Relaxed structures: Y2Sc3AlN6

Biaxial strain was applied to Y2Sc3AlN6 in the (0001) plane. Positive strain is tensile. The atoms and the rest of the lattice relaxed, so that the only stress is the imposed one.

Y2Sc3AlN6 (P3m1), +0.5% biaxial strain in the (0001) plane, relaxed in LDA (VASP):
{"group": "P3m1", "cell": {"a": 3.211, "c": 15.526}, "sites": [["Al", "1a", 0, 0, 0.823], ["N", "1a", 0, 0, 0.0773], ["N", "1a", 0, 0, 0.5887], ["N", "1b", "1/3", "2/3", 0.2624], ["N", "1b", "1/3", "2/3", 0.7513], ["N", "1c", "2/3", "1/3", 0.4256], ["N", "1c", "2/3", "1/3", 0.8931], ["Sc", "1a", 0, 0, 0.3446], ["Sc", "1b", "1/3", "2/3", 0.5076], ["Sc", "1c", "2/3", "1/3", 0.6709], ["Y", "1b", "1/3", "2/3", 0.985], ["Y", "1c", "2/3", "1/3", 0.1705]]}

Y2Sc3AlN6 (P3m1), +1% biaxial strain in the (0001) plane, relaxed in LDA (VASP):
{"group": "P3m1", "cell": {"a": 3.227, "c": 15.487}, "sites": [["Al", "1a", 0, 0, 0.823], ["N", "1a", 0, 0, 0.0773], ["N", "1a", 0, 0, 0.5887], ["N", "1b", "1/3", "2/3", 0.2623], ["N", "1b", "1/3", "2/3", 0.7512], ["N", "1c", "2/3", "1/3", 0.4256], ["N", "1c", "2/3", "1/3", 0.8933], ["Sc", "1a", 0, 0, 0.3446], ["Sc", "1b", "1/3", "2/3", 0.5076], ["Sc", "1c", "2/3", "1/3", 0.6709], ["Y", "1b", "1/3", "2/3", 0.985], ["Y", "1c", "2/3", "1/3", 0.1705]]}

Y2Sc3AlN6 (P3m1), +1.5% biaxial strain in the (0001) plane, relaxed in LDA (VASP):
{"group": "P3m1", "cell": {"a": 3.243, "c": 15.448}, "sites": [["Al", "1a", 0, 0, 0.8231], ["N", "1a", 0, 0, 0.0773], ["N", "1a", 0, 0, 0.5887], ["N", "1b", "1/3", "2/3", 0.2622], ["N", "1b", "1/3", "2/3", 0.7511], ["N", "1c", "2/3", "1/3", 0.4255], ["N", "1c", "2/3", "1/3", 0.8934], ["Sc", "1a", 0, 0, 0.3446], ["Sc", "1b", "1/3", "2/3", 0.5076], ["Sc", "1c", "2/3", "1/3", 0.671], ["Y", "1b", "1/3", "2/3", 0.985], ["Y", "1c", "2/3", "1/3", 0.1705]]}

Y2Sc3AlN6 (P3m1), +1.5% biaxial strain in the (0001) plane, other dimensions held, relaxed in LDA (VASP):
{"group": "P3m1", "cell": {"a": 3.243, "c": 15.565}, "sites": [["Al", "1a", 0, 0, 0.8232], ["N", "1a", 0, 0, 0.0773], ["N", "1a", 0, 0, 0.5886], ["N", "1b", "1/3", "2/3", 0.2621], ["N", "1b", "1/3", "2/3", 0.7512], ["N", "1c", "2/3", "1/3", 0.4254], ["N", "1c", "2/3", "1/3", 0.8936], ["Sc", "1a", 0, 0, 0.3444], ["Sc", "1b", "1/3", "2/3", 0.5075], ["Sc", "1c", "2/3", "1/3", 0.6709], ["Y", "1b", "1/3", "2/3", 0.9852], ["Y", "1c", "2/3", "1/3", 0.1705]]}
